Relaxed structures from a DFT study of Ta on Al's site in AlSb (F-43m)

They can include metastable forms and reference structures, such as a clean host or a free molecule. Learned potentials proposed many of the starting structures, and made any amorphous part.

A periodic cell (Al63Sb64Ta, charge -2, atomic moments summing to 1.1 μB), relaxed in r2SCAN+rVV10:
128
Lattice="-12.3163 0 12.3163 0 12.3163 12.3163 -12.3163 12.3163 0" pbc="T T T"
Al -6.154 3.096 3.082
Al -9.24 6.184 3.078
Sb -4.615 4.642 4.623
Sb -7.696 7.724 4.622
Sb -10.784 10.798 4.575
Sb -13.869 13.855 4.571
Al -3.073 3.07 6.139
Al -0.011 6.117 6.111
Al -9.259 9.27 6.142
Al -12.334 12.319 6.118
Al -9.237 3.096 6.166
Al -6.155 6.181 6.162
Al -6.164 12.32 6.155
Sb -7.694 4.642 7.703
Sb -10.779 7.709 7.691
Sb -4.618 7.726 7.7
Sb -13.867 10.782 7.682
Sb -7.699 10.781 7.709
Sb -16.947 13.86 7.685
Sb -10.791 13.857 7.682
Sb -13.873 16.95 7.7
Al -6.177 3.07 9.244
Al -12.334 9.237 9.229
Al -15.408 12.317 9.225
Al -9.243 12.331 9.236
Al -12.319 15.405 9.227
Al -6.143 15.383 9.241
Al -9.256 6.16 9.252
Al -3.066 6.22 9.252
Al -6.129 9.266 9.26
Sb -10.777 4.593 10.773
Sb -13.863 7.689 10.773
Sb -7.7 7.713 10.772
Sb -16.951 10.781 10.767
Sb -10.789 10.782 10.77
Sb -4.606 10.804 10.816
Ta -1.505 10.827 10.815
Sb -20.059 13.854 10.766
Sb -13.866 13.866 10.767
Sb -7.697 13.856 10.79
Sb -16.933 16.949 10.76
Sb -10.792 16.951 10.779
Sb -13.842 20.113 10.786
Al -12.327 6.122 12.308
Al -6.205 6.118 12.304
Al -15.405 9.238 12.302
Al -9.246 9.242 12.319
Al -18.513 12.318 12.301
Al -12.324 12.326 12.311
Al -6.136 12.333 12.347
Al -15.405 15.405 12.315
Al -9.241 15.411 12.315
Al -12.312 18.533 12.319
Al -21.664 15.291 12.381
Al -15.446 21.586 12.476
Sb -23.322 13.641 13.624
Sb -13.749 23.212 13.714
Sb -10.789 7.688 13.844
Sb -20.057 10.796 13.848
Sb -13.864 10.783 13.847
Sb -16.949 13.856 13.843
Sb -20.061 16.889 13.83
Sb -13.852 16.952 13.841
Sb -13.862 4.59 13.856
Sb -16.942 7.708 13.856
Sb -7.704 10.789 13.856
Sb -10.78 13.867 13.854
Sb -4.615 13.882 13.867
Sb -7.7 16.953 13.857
Sb -16.986 19.952 13.864
Sb -10.772 20.045 13.863
Al -3.054 12.269 15.314
Al -21.656 12.417 15.291
Al -24.568 15.289 15.282
Al -12.367 21.61 15.326
Al -9.251 6.129 15.382
Al -15.381 6.16 15.379
Al -12.313 9.242 15.388
Al -6.17 9.23 15.394
Al -18.49 9.27 15.376
Al -15.398 12.331 15.394
Al -9.239 12.322 15.398
Al -18.5 15.389 15.392
Al -12.318 15.41 15.395
Al -15.399 18.464 15.41
Sb -13.861 7.715 16.936
Sb -16.925 10.781 16.938
Sb -10.779 10.787 16.933
Sb -20.035 13.828 16.913
Sb -13.843 13.856 16.941
Sb -7.699 13.873 16.937
Sb -23.12 16.888 16.887
Sb -16.939 16.913 16.938
Sb -10.776 16.954 16.936
Sb -20.026 19.997 16.921
Sb -13.855 20.034 16.917
Sb -16.936 23.1 16.91
Al -21.558 15.389 18.447
Al -9.235 9.23 18.462
Al -15.372 9.268 18.51
Al -12.287 12.332 18.504
Al -6.168 12.306 18.467
Al -15.392 15.387 18.491
Al -18.482 18.461 18.467
Al -12.333 18.482 18.479
Al -15.412 21.551 18.461
Sb -13.813 10.8 20.04
Sb -16.915 13.823 20.033
Sb -10.767 13.883 20.023
Sb -20.01 16.91 20.009
Sb -13.845 16.917 20.033
Sb -23.079 19.949 19.96
Sb -16.945 20.006 20.006
Sb -20.04 23.1 20.017
Al -15.405 18.46 21.547
Al -24.465 21.576 21.507
Al -18.49 21.551 21.539
Al -9.32 12.27 21.585
Al -12.363 15.323 21.61
Al -21.537 18.461 21.55
Al -15.299 12.473 21.661
Sb -16.921 16.916 23.105
Sb -20.033 20.033 23.096
Sb -23.241 23.211 23.202
Sb -13.598 13.747 23.351
Al -15.344 15.32 24.585
Al -18.472 18.482 24.619
Al -21.625 21.609 24.583

A periodic cell (Al63Sb64Ta, charge +2), relaxed in r2SCAN+rVV10:
128
Lattice="-12.3163 0 12.3163 0 12.3163 12.3163 -12.3163 12.3163 0" pbc="T T T"
Ta -0.001 0 -0.001
Al -3.118 3.119 0.046
Al -6.152 6.161 0.014
Al -9.195 9.195 0.042
Al -3.121 0.043 3.121
Al -6.167 3.098 3.089
Al -0.045 3.119 3.118
Al -9.226 6.16 3.091
Al -3.087 6.174 3.088
Al -12.275 9.196 3.121
Al -6.147 9.236 3.088
Al -9.198 12.272 3.117
Sb -4.619 4.629 4.621
Sb -7.695 7.708 4.621
Sb -10.782 10.781 4.64
Sb -13.856 13.856 4.64
Al -3.087 9.235 6.147
Al -6.158 0.023 6.158
Al -9.227 3.098 6.151
Al -3.086 3.097 6.167
Al -12.305 6.162 6.165
Al -6.157 6.168 6.159
Al -0.011 6.161 6.153
Al -15.391 9.248 6.172
Al -9.228 9.236 6.169
Al -12.316 12.322 6.183
Al -6.158 12.307 6.157
Al -9.238 15.397 6.168
Sb -7.694 4.629 7.698
Sb -10.78 7.709 7.703
Sb -4.617 7.707 7.697
Sb -13.856 10.783 7.709
Sb -7.701 10.789 7.702
Sb -16.928 13.861 7.702
Sb -10.774 13.864 7.705
Sb -13.849 16.94 7.701
Al -9.195 0.043 9.196
Al -12.271 3.118 9.197
Al -6.146 3.096 9.228
Al -15.391 6.175 9.243
Al -9.228 6.174 9.228
Al -3.087 6.156 9.226
Al -18.462 9.247 9.243
Al -12.312 9.249 9.245
Al -6.168 9.235 9.227
Al -0.04 9.195 9.195
Al -15.389 12.328 9.243
Al -9.242 12.322 9.243
Al -3.119 12.27 9.197
Al -12.317 15.398 9.241
Al -6.169 15.397 9.239
Al -9.237 18.465 9.239
Sb -10.779 4.643 10.777
Sb -13.855 7.712 10.777
Sb -7.701 7.709 10.781
Sb -16.923 10.782 10.777
Sb -10.778 10.789 10.781
Sb -4.64 10.781 10.782
Sb -19.991 13.857 10.775
Sb -13.851 13.863 10.78
Sb -7.706 13.865 10.777
Sb -16.928 16.94 10.781
Sb -10.77 16.929 10.774
Sb -13.852 19.993 10.78
Al -9.198 3.12 12.269
Al -12.316 6.185 12.316
Al -6.162 6.16 12.303
Al -15.388 9.249 12.32
Al -9.242 9.249 12.313
Al -3.12 9.195 12.274
Al -18.45 12.322 12.316
Al -12.314 12.327 12.318
Al -6.182 12.323 12.316
Al -15.389 15.398 12.314
Al -9.238 15.399 12.322
Al -12.315 18.449 12.316
Sb -13.854 4.643 13.854
Sb -16.929 7.709 13.853
Sb -10.775 7.712 13.855
Sb -19.992 10.781 13.851
Sb -13.851 10.789 13.853
Sb -7.708 10.784 13.856
Sb -23.078 13.873 13.87
Sb -16.926 13.864 13.856
Sb -10.777 13.866 13.856
Sb -4.641 13.858 13.857
Sb -20.012 16.941 13.869
Sb -13.856 16.928 13.862
Sb -7.7 16.943 13.854
Sb -16.944 20.008 13.87
Sb -10.78 19.994 13.853
Sb -13.873 23.077 13.873
Al -9.241 6.175 15.391
Al -12.319 9.248 15.388
Al -6.17 9.248 15.389
Al -15.389 12.322 15.39
Al -9.241 12.328 15.392
Al -18.463 15.397 15.393
Al -12.309 15.399 15.397
Al -15.393 18.465 15.393
Sb -13.851 7.708 16.93
Sb -16.929 10.789 16.93
Sb -10.776 10.782 16.923
Sb -20.01 13.871 16.938
Sb -13.856 13.865 16.927
Sb -7.702 13.863 16.932
Sb -23.079 16.941 16.936
Sb -16.94 16.943 16.939
Sb -10.778 16.944 16.935
Sb -20.013 20.021 16.933
Sb -13.872 20.009 16.945
Sb -16.944 23.084 16.944
Al -12.316 12.322 18.45
Al -9.242 9.247 18.461
Al -15.394 15.397 18.463
Al -18.473 18.487 18.474
Sb -13.85 10.781 19.992
Sb -16.939 13.871 20.01
Sb -10.776 13.856 19.992
Sb -20.008 16.943 20.008
Sb -13.871 16.941 20.012
Sb -23.077 20.009 20.004
Sb -16.934 20.021 20.016
Sb -20.005 23.083 20.005
Sb -13.873 13.872 23.076
Sb -16.937 16.941 23.08
Sb -20.004 20.009 23.079
Sb -23.076 23.077 23.077

A periodic cell (Al63Sb64Ta, atomic moments summing to 1.2 μB), relaxed in r2SCAN+rVV10:
128
Lattice="-12.3163 0 12.3163 0 12.3163 12.3163 -12.3163 12.3163 0" pbc="T T T"
Al -3.099 3.096 0.013
Al -6.162 6.157 0.008
Al -9.216 9.215 0.013
Al -6.165 3.079 3.089
Al -9.233 6.151 3.089
Al -3.082 6.165 3.083
Al -6.155 9.24 3.086
Sb -4.623 4.625 4.62
Sb -7.696 7.701 4.624
Sb -10.779 10.78 4.61
Sb -13.859 13.863 4.61
Al -12.32 12.32 6.147
Al -9.24 3.075 6.164
Al -3.08 3.082 6.153
Al -12.314 6.156 6.156
Al -6.156 6.165 6.162
Al -9.242 9.242 6.152
Al -3.075 9.237 6.169
Al -18.475 12.314 6.159
Al -6.157 12.315 6.158
Al -12.316 18.472 6.16
Sb -7.695 4.62 7.693
Sb -10.776 7.699 7.692
Sb -4.615 7.697 7.706
Sb -13.856 10.778 7.686
Sb -7.698 10.774 7.69
Sb -16.932 13.855 7.691
Sb -10.777 13.853 7.688
Sb -13.853 16.928 7.695
Al -9.219 0.001 9.22
Al -12.312 3.101 9.225
Al -6.153 3.08 9.229
Al -15.396 6.158 9.24
Al -9.232 6.164 9.231
Al -12.318 9.24 9.228
Al -6.156 9.244 9.238
Al -15.393 12.315 9.23
Al -9.237 12.316 9.228
Al -3.097 12.316 9.227
Al -12.315 15.387 9.235
Al -6.162 15.395 9.243
Al -15.39 18.467 9.237
Al -9.235 18.462 9.241
Al -12.318 21.525 9.226
Sb -10.774 4.632 10.773
Sb -13.858 7.705 10.77
Sb -7.694 7.701 10.773
Sb -16.932 10.774 10.767
Sb -10.777 10.778 10.767
Sb -4.625 10.783 10.783
Sb -13.854 13.847 10.775
Sb -20.002 13.854 10.769
Sb -7.705 13.852 10.775
Sb -16.929 16.928 10.774
Sb -10.777 16.922 10.778
Sb -13.853 19.997 10.783
Al -9.219 3.095 12.3
Al -12.318 6.168 12.311
Al -6.153 6.157 12.306
Al -15.4 9.237 12.314
Al -9.239 9.238 12.309
Al -3.099 9.214 12.309
Al -18.469 12.312 12.31
Al -12.317 12.308 12.316
Al -6.169 12.317 12.321
Al -15.394 15.387 12.316
Al -9.239 15.389 12.321
Al -12.313 18.46 12.322
Ta -12.318 24.621 12.315
Sb -20.004 16.941 13.848
Sb -13.859 4.634 13.854
Sb -16.938 7.7 13.857
Sb -10.777 7.702 13.852
Sb -20.004 10.778 13.858
Sb -13.856 10.768 13.856
Sb -7.706 10.773 13.857
Sb -16.931 13.845 13.855
Sb -10.779 13.846 13.858
Sb -23.057 13.893 13.885
Sb -4.635 13.859 13.861
Sb -13.855 16.922 13.858
Sb -7.7 16.929 13.86
Sb -16.943 20.003 13.86
Sb -10.771 19.996 13.861
Sb -13.897 23.048 13.895
Al -12.321 3.103 15.404
Al -9.236 6.159 15.384
Al -12.316 9.233 15.4
Al -6.163 9.235 15.393
Al -21.533 12.316 15.408
Al -15.393 12.309 15.398
Al -9.241 12.311 15.401
Al -3.101 12.321 15.408
Al -18.471 15.392 15.385
Al -12.316 15.387 15.399
Al -15.396 18.464 15.394
Al -12.31 21.527 15.409
Sb -13.857 7.697 16.942
Sb -16.929 10.773 16.944
Sb -10.78 10.773 16.94
Sb -13.855 13.849 16.939
Sb -20.002 13.862 16.94
Sb -7.703 13.851 16.941
Sb -23.087 16.946 16.937
Sb -16.938 16.927 16.931
Sb -10.777 16.926 16.939
Sb -20.014 20.007 16.929
Sb -13.863 20.003 16.94
Sb -16.944 23.087 16.939
Al -12.318 12.311 18.482
Al -21.553 15.397 18.473
Al -15.396 15.393 18.471
Al -18.475 18.469 18.47
Al -21.551 21.547 18.47
Al -15.4 21.549 18.475
Sb -13.854 10.774 20.026
Sb -16.944 13.861 20.009
Sb -10.781 13.854 20.018
Sb -20.01 16.93 20.012
Sb -13.86 16.942 20.006
Sb -23.084 20 20.01
Sb -16.936 20.004 20.012
Sb -20.007 23.084 20.006
Al -18.472 21.547 21.551
Sb -13.891 13.895 23.063
Sb -16.944 16.943 23.097
Sb -20.007 20.004 23.091
Sb -23.05 23.047 23.057

A periodic cell (Al63Sb64Ta, charge -2, atomic moments summing to 1.1 μB), relaxed in r2SCAN+rVV10:
128
Lattice="-12.3163 0 12.3163 0 12.3163 12.3163 -12.3163 12.3163 0" pbc="T T T"
Al -6.153 3.095 3.078
Al -9.242 6.185 3.078
Sb -4.615 4.639 4.621
Sb -7.697 7.721 4.62
Sb -10.781 10.792 4.577
Sb -13.862 13.857 4.569
Al -3.072 3.069 6.138
Al -0.011 6.123 6.115
Al -9.258 9.269 6.141
Al -12.331 12.318 6.117
Al -9.239 3.096 6.166
Al -6.159 6.179 6.159
Al -6.163 12.311 6.156
Sb -7.695 4.639 7.703
Sb -10.78 7.71 7.687
Sb -4.619 7.719 7.698
Sb -13.865 10.782 7.681
Sb -7.702 10.778 7.706
Sb -16.949 13.86 7.684
Sb -10.793 13.855 7.682
Sb -13.875 16.949 7.7
Al -6.178 3.069 9.245
Al -9.258 6.163 9.248
Al -12.332 9.238 9.228
Al -15.409 12.316 9.225
Al -9.244 12.329 9.234
Al -12.319 15.407 9.227
Al -6.147 15.387 9.245
Al -3.065 6.219 9.252
Al -6.131 9.265 9.251
Sb -10.775 4.589 10.771
Sb -13.863 7.689 10.772
Sb -7.697 7.714 10.767
Sb -16.952 10.781 10.769
Sb -10.788 10.781 10.77
Sb -4.607 10.786 10.816
Ta -1.516 10.825 10.805
Sb -20.063 13.857 10.771
Sb -13.867 13.866 10.765
Sb -7.7 13.856 10.789
Sb -16.932 16.949 10.758
Sb -10.794 16.955 10.779
Sb -13.845 20.11 10.787
Al -12.327 6.123 12.306
Al -6.202 6.123 12.305
Al -15.405 9.238 12.303
Al -9.245 9.24 12.318
Al -18.516 12.318 12.303
Al -12.324 12.328 12.311
Al -6.135 12.335 12.341
Al -15.406 15.406 12.314
Al -9.242 15.414 12.313
Al -12.316 18.534 12.318
Al -21.665 15.293 12.394
Al -15.431 21.592 12.481
Sb -23.294 13.626 13.652
Sb -13.72 23.22 13.702
Sb -10.79 7.687 13.845
Sb -13.864 10.782 13.848
Sb -16.95 13.854 13.841
Sb -20.056 16.891 13.832
Sb -13.854 16.954 13.839
Sb -13.862 4.591 13.858
Sb -16.947 7.709 13.854
Sb -20.055 10.791 13.852
Sb -7.701 10.786 13.854
Sb -10.78 13.87 13.854
Sb -4.607 13.877 13.867
Sb -7.701 16.954 13.857
Sb -16.98 19.957 13.864
Sb -10.772 20.044 13.861
Al -21.637 12.408 15.312
Al -24.556 15.291 15.281
Al -12.363 21.613 15.324
Al -15.352 24.581 15.308
Al -9.25 6.132 15.384
Al -15.385 6.163 15.377
Al -12.317 9.241 15.39
Al -6.166 9.232 15.396
Al -18.492 9.269 15.378
Al -15.399 12.33 15.393
Al -9.239 12.325 15.397
Al -18.495 15.389 15.392
Al -12.321 15.414 15.393
Al -15.397 18.465 15.411
Sb -13.866 7.714 16.938
Sb -16.927 10.778 16.935
Sb -10.782 10.787 16.936
Sb -20.026 13.835 16.923
Sb -13.843 13.855 16.937
Sb -7.7 13.872 16.936
Sb -23.118 16.89 16.892
Sb -16.937 16.911 16.938
Sb -10.777 16.954 16.935
Sb -20.025 19.998 16.924
Sb -13.849 20.035 16.912
Sb -16.927 23.104 16.907
Al -9.236 9.232 18.466
Al -15.381 9.265 18.506
Al -12.293 12.335 18.505
Al -6.169 12.302 18.466
Al -21.558 15.389 18.452
Al -15.387 15.388 18.488
Al -18.48 18.462 18.469
Al -12.335 18.483 18.476
Al -15.408 21.552 18.457
Sb -13.814 10.783 20.032
Sb -16.926 13.836 20.023
Sb -10.765 13.878 20.028
Sb -20.012 16.911 20.011
Sb -13.844 16.918 20.03
Sb -23.083 19.957 19.969
Sb -16.943 20.009 20.006
Sb -20.043 23.103 20.024
Al -15.405 18.46 21.547
Al -24.466 21.587 21.522
Al -18.492 21.551 21.543
Al -15.322 12.461 21.632
Al -12.367 15.324 21.607
Al -21.538 18.465 21.552
Al -21.642 24.582 21.6
Sb -16.921 16.917 23.106
Sb -20.038 20.035 23.102
Sb -23.251 23.221 23.232
Sb -13.639 13.741 23.311
Al -15.343 15.324 24.584
Al -18.475 18.482 24.617
Al -21.627 21.614 24.588

A periodic cell (Al63Sb64Ta, charge -1, atomic moments summing to 1.7 μB), relaxed in r2SCAN+rVV10:
128
Lattice="-12.3163 0 12.3163 0 12.3163 12.3163 -12.3163 12.3163 0" pbc="T T T"
Al -6.149 3.095 3.088
Al -9.231 6.176 3.086
Sb -4.607 4.637 4.626
Sb -7.692 7.719 4.624
Sb -10.773 10.795 4.587
Sb -13.847 13.868 4.584
Al -0.013 6.119 6.115
Al -9.249 9.263 6.149
Al -12.325 12.318 6.128
Al -6.191 12.307 6.125
Al -15.383 15.391 6.148
Al -9.229 3.095 6.17
Al -12.325 6.166 6.168
Al -6.159 6.171 6.158
Al -3.065 9.258 6.198
Al -18.471 12.306 6.163
Sb -7.69 4.637 7.71
Sb -10.776 7.713 7.697
Sb -4.616 7.71 7.7
Sb -13.859 10.787 7.692
Sb -7.692 10.779 7.713
Sb -16.94 13.869 7.694
Sb -10.783 13.856 7.685
Sb -13.864 16.947 7.709
Al -15.39 6.157 9.244
Al -9.249 6.165 9.249
Al -3.069 6.202 9.248
Al -12.321 9.249 9.237
Al -15.399 12.325 9.233
Al -9.237 12.331 9.237
Al -12.309 15.403 9.235
Al -6.119 9.258 9.251
Al -18.485 15.391 9.251
Sb -10.764 4.599 10.789
Sb -13.851 7.706 10.782
Sb -7.689 7.718 10.773
Sb -16.94 10.788 10.775
Sb -10.774 10.788 10.779
Sb -4.548 10.795 10.799
Ta -1.476 10.845 10.842
Sb -20.048 13.868 10.786
Sb -13.856 13.869 10.777
Sb -7.686 13.854 10.787
Sb -16.923 16.947 10.77
Sb -10.78 16.95 10.784
Sb -13.84 20.086 10.792
Al -12.321 6.138 12.312
Al -6.203 6.117 12.304
Al -18.466 6.167 12.309
Al -15.397 9.248 12.313
Al -9.237 9.244 12.323
Al -18.504 12.318 12.308
Al -12.314 12.33 12.319
Al -6.118 12.338 12.339
Al -15.397 15.404 12.324
Al -9.229 15.408 12.322
Al -12.299 18.515 12.334
Al -21.659 15.296 12.404
Al -15.403 21.548 12.512
Sb -23.308 13.635 13.64
Sb -13.733 23.21 13.743
Sb -16.947 13.857 13.848
Sb -20.054 16.897 13.84
Sb -13.844 4.598 13.868
Sb -16.936 7.713 13.858
Sb -10.783 7.696 13.851
Sb -20.046 10.795 13.86
Sb -13.854 10.789 13.859
Sb -7.686 10.787 13.855
Sb -10.769 13.866 13.864
Sb -4.601 13.877 13.876
Sb -13.848 16.95 13.853
Sb -7.69 16.951 13.862
Sb -16.996 19.951 13.876
Sb -10.764 20.037 13.869
Al -21.653 12.407 15.296
Al -24.545 15.296 15.29
Al -12.344 21.598 15.345
Al -15.352 24.605 15.341
Al -9.245 6.142 15.388
Al -15.384 6.164 15.383
Al -12.311 9.245 15.397
Al -18.483 9.263 15.385
Al -15.396 12.332 15.395
Al -9.227 12.326 15.406
Al -18.493 15.393 15.392
Al -12.311 15.407 15.406
Al -15.39 18.471 15.413
Al -18.478 21.557 15.409
Sb -13.861 7.718 16.943
Sb -16.919 10.78 16.941
Sb -10.779 10.787 16.948
Sb -20.046 13.84 16.902
Sb -13.846 13.854 16.949
Sb -7.687 13.868 16.947
Sb -23.11 16.898 16.896
Sb -16.938 16.924 16.933
Sb -10.77 16.95 16.945
Sb -20.02 20.004 16.929
Sb -13.847 20.034 16.925
Sb -16.916 23.103 16.92
Al -12.294 12.338 18.516
Al -21.557 15.393 18.454
Al -15.385 15.409 18.479
Al -18.476 18.468 18.473
Al -21.541 21.556 18.472
Al -15.399 21.553 18.474
Sb -16.982 13.875 19.968
Sb -10.756 13.876 20.035
Sb -20.017 16.924 20.01
Sb -13.842 16.922 20.04
Sb -23.074 19.952 19.956
Sb -16.936 20.006 20.015
Sb -20.03 23.102 20.034
Sb -13.834 10.795 20.086
Al -24.436 21.552 21.55
Al -15.382 12.519 21.567
Al -12.337 15.345 21.605
Al -18.473 15.409 21.565
Al -21.536 18.471 21.56
Al -18.476 21.554 21.552
Al -21.608 24.604 21.6
Sb -16.912 16.922 23.107
Sb -20.025 20.034 23.104
Sb -13.709 13.745 23.241
Sb -23.208 23.217 23.222
Al -15.346 15.346 24.611
Al -21.605 21.599 24.605

A periodic cell (Al63Sb64Ta, charge +1, atomic moments summing to 0.7 μB), relaxed in r2SCAN+rVV10:
128
Lattice="-12.3163 0 12.3163 0 12.3163 12.3163 -12.3163 12.3163 0" pbc="T T T"
Al -3.11 3.115 0.035
Al -6.15 6.157 0.018
Al -9.188 9.191 0.029
Al -3.104 0.021 3.101
Al -6.163 3.083 3.095
Al -0.024 3.099 3.103
Al -9.232 6.156 3.091
Al -3.082 6.168 3.096
Al -12.299 9.209 3.095
Al -6.15 9.239 3.093
Al -9.219 12.291 3.095
Sb -4.619 4.622 4.627
Sb -7.697 7.704 4.622
Sb -10.789 10.781 4.618
Sb -13.855 13.851 4.627
Al -6.156 0.004 6.158
Al -9.235 3.083 6.154
Al -3.08 3.082 6.161
Al -12.314 6.158 6.155
Al -6.155 6.168 6.161
Al -0.003 6.157 6.16
Al -15.393 9.24 6.161
Al -9.24 9.243 6.152
Al -3.076 9.242 6.164
Al -12.317 12.317 6.17
Al -6.158 12.316 6.157
Al -9.236 15.393 6.165
Sb -7.695 4.622 7.689
Sb -10.781 7.705 7.689
Sb -4.615 7.705 7.7
Sb -13.855 10.777 7.7
Sb -7.703 10.782 7.691
Sb -16.929 13.853 7.696
Sb -10.777 13.858 7.702
Sb -13.852 16.932 7.698
Al -9.212 0.018 9.212
Al -12.294 3.1 9.212
Al -6.152 3.084 9.224
Al -15.391 6.168 9.24
Al -9.234 6.168 9.22
Al -3.081 6.155 9.229
Al -18.461 9.234 9.238
Al -12.314 9.241 9.239
Al -6.166 9.24 9.226
Al -0.017 9.21 9.219
Al -15.393 12.316 9.239
Al -9.236 12.32 9.238
Al -3.099 12.291 9.221
Al -12.315 15.395 9.241
Al -6.158 15.398 9.247
Al -9.232 18.464 9.242
Sb -10.777 4.634 10.766
Sb -13.853 7.703 10.779
Sb -7.702 7.702 10.768
Sb -16.93 10.776 10.778
Sb -10.775 10.782 10.775
Sb -4.634 10.778 10.775
Sb -20.001 13.854 10.768
Sb -13.852 13.853 10.777
Sb -7.699 13.859 10.779
Sb -16.931 16.931 10.77
Sb -10.772 16.929 10.781
Sb -13.856 20.001 10.777
Al -9.208 3.11 12.279
Al -12.316 6.165 12.316
Al -6.165 6.153 12.299
Al -15.392 9.24 12.321
Al -9.239 9.239 12.311
Al -3.13 9.189 12.289
Al -18.465 12.316 12.313
Al -12.315 12.315 12.317
Al -6.169 12.317 12.319
Al -15.393 15.392 12.311
Al -9.233 15.396 12.323
Al -12.315 18.463 12.317
Ta -12.319 24.611 12.316
Sb -13.855 4.636 13.866
Sb -16.929 7.704 13.865
Sb -10.778 7.703 13.852
Sb -19.998 10.776 13.858
Sb -13.85 10.776 13.858
Sb -7.702 10.775 13.855
Sb -23.066 13.89 13.852
Sb -16.93 13.854 13.851
Sb -10.774 13.852 13.853
Sb -4.633 13.858 13.861
Sb -20.013 16.942 13.853
Sb -13.856 16.928 13.853
Sb -7.696 16.935 13.866
Sb -16.957 19.993 13.865
Sb -10.774 19.999 13.857
Sb -13.908 23.043 13.859
Al -9.241 6.163 15.388
Al -12.314 9.238 15.397
Al -6.17 9.233 15.394
Al -15.392 12.316 15.393
Al -9.238 12.315 15.394
Al -18.473 15.393 15.383
Al -12.314 15.392 15.391
Al -15.4 18.46 15.391
Sb -13.852 7.705 16.943
Sb -16.927 10.783 16.94
Sb -10.773 10.775 16.934
Sb -20.014 13.864 16.93
Sb -13.854 13.856 16.931
Sb -7.702 13.851 16.939
Sb -23.084 16.937 16.937
Sb -16.945 16.929 16.933
Sb -10.78 16.932 16.935
Sb -20.016 20.004 16.937
Sb -13.87 20.007 16.932
Sb -16.941 23.082 16.934
Al -9.236 9.236 18.469
Al -12.314 12.316 18.464
Al -15.396 15.393 18.465
Al -18.473 18.472 18.475
Sb -13.845 10.781 20.014
Sb -16.936 13.866 20.017
Sb -10.776 13.852 20.005
Sb -20.007 16.931 20.015
Sb -13.866 16.937 20.01
Sb -23.079 20.007 20.013
Sb -16.93 20.01 20.008
Sb -20.005 23.081 20.011
Sb -13.886 13.893 23.096
Sb -16.936 16.949 23.092
Sb -19.992 19.996 23.086
Sb -23.043 23.044 23.091

A periodic cell (Al26Sb27Ta, charge +2), relaxed in HSE06:
54
Lattice="9.2372 0 -9.2372 0 9.2372 -9.2372 9.2372 9.2372 0" pbc="T T T"
Sb 10.739 10.766 -16.983
Sb 13.849 13.847 -16.924
Sb 16.878 16.908 -16.87
Sb 13.854 10.807 -13.856
Sb 10.789 13.847 -13.867
Sb 13.854 16.929 -13.857
Sb 10.779 7.71 -13.837
Sb 7.711 10.777 -13.828
Sb 16.926 13.852 -13.844
Al 6.166 6.169 -12.304
Al 9.242 9.234 -12.294
Al 12.306 12.314 -12.304
Sb 10.771 4.647 -10.771
Sb 7.698 7.7 -10.776
Sb 13.841 7.708 -10.779
Sb 4.652 10.779 -10.762
Sb 10.778 10.783 -10.778
Sb 7.706 13.842 -10.768
Sb 13.863 13.849 -10.784
Sb 10.846 16.907 -10.828
Sb 16.959 10.793 -10.745
Al 6.127 3.111 -9.171
Al 3.126 6.121 -9.175
Al 9.237 6.18 -9.236
Al 6.181 9.233 -9.229
Al 12.294 9.231 -9.244
Al 9.237 12.296 -9.237
Ta 9.225 18.377 -9.249
Sb 7.704 4.645 -7.701
Sb 4.637 7.71 -7.692
Sb 10.777 7.7 -7.696
Sb 7.696 10.785 -7.694
Sb 13.821 10.774 -7.708
Sb 10.769 13.84 -7.704
Al 3.081 3.09 -6.152
Al 12.308 6.167 -6.169
Al 9.23 9.231 -6.178
Al 6.17 12.315 -6.164
Al 6.112 0.082 -6.112
Al 9.184 3.106 -6.137
Al 0.056 6.122 -6.111
Al 6.154 6.157 -6.149
Al 3.103 9.209 -6.132
Sb 4.62 4.623 -4.618
Sb 7.698 7.706 -4.629
Sb 10.765 10.773 -4.647
Al 3.128 0.082 -3.121
Al 0.06 3.11 -3.105
Al 6.158 3.092 -3.082
Al 9.192 6.12 -3.12
Al 3.087 6.157 -3.086
Al 6.132 9.21 -3.105
Al 3.104 3.11 -0.059
Al 6.116 6.123 -0.052

A periodic cell (Al26Sb27Ta, charge +1, net moment 1 μB), relaxed in HSE06:
54
Lattice="9.2372 0 -9.2372 0 9.2372 -9.2372 9.2372 9.2372 0" pbc="T T T"
Sb 10.76 10.803 -16.963
Sb 13.833 13.84 -16.936
Sb 16.861 16.881 -16.903
Sb 10.77 7.711 -13.855
Sb 13.855 10.795 -13.855
Sb 10.783 13.851 -13.856
Sb 16.932 13.852 -13.853
Sb 13.856 16.936 -13.856
Sb 7.71 10.778 -13.844
Al 6.166 6.162 -12.31
Al 9.24 9.237 -12.303
Al 12.315 12.318 -12.305
Sb 10.776 4.645 -10.781
Sb 7.698 7.699 -10.776
Sb 13.842 7.706 -10.779
Sb 4.64 10.781 -10.774
Sb 10.779 10.783 -10.776
Sb 16.946 10.818 -10.757
Sb 7.701 13.847 -10.773
Sb 13.873 13.846 -10.774
Sb 10.855 16.887 -10.809
Al 6.149 3.099 -9.195
Al 3.125 6.124 -9.198
Al 9.236 6.167 -9.235
Al 6.169 9.236 -9.234
Al 12.306 9.238 -9.236
Al 9.237 12.307 -9.234
Ta 9.229 18.387 -9.245
Sb 7.699 4.641 -7.686
Sb 4.632 7.708 -7.689
Sb 10.778 7.698 -7.697
Sb 7.695 10.783 -7.695
Sb 13.839 10.782 -7.698
Sb 10.775 13.847 -7.698
Al 12.31 6.161 -6.162
Al 9.234 9.235 -6.17
Al 6.159 12.319 -6.165
Al 6.135 0.049 -6.134
Al 3.076 3.082 -6.149
Al 9.213 3.097 -6.143
Al 0.026 6.137 -6.136
Al 6.159 6.168 -6.141
Al 3.087 9.231 -6.149
Sb 4.62 4.622 -4.619
Sb 7.706 7.712 -4.613
Sb 10.766 10.775 -4.63
Al 3.108 0.051 -3.104
Al 0.033 3.101 -3.095
Al 6.163 3.084 -3.086
Al 9.217 6.136 -3.098
Al 3.081 6.166 -3.093
Al 6.148 9.231 -3.084
Al 3.084 3.091 -0.04
Al 6.11 6.117 -0.033
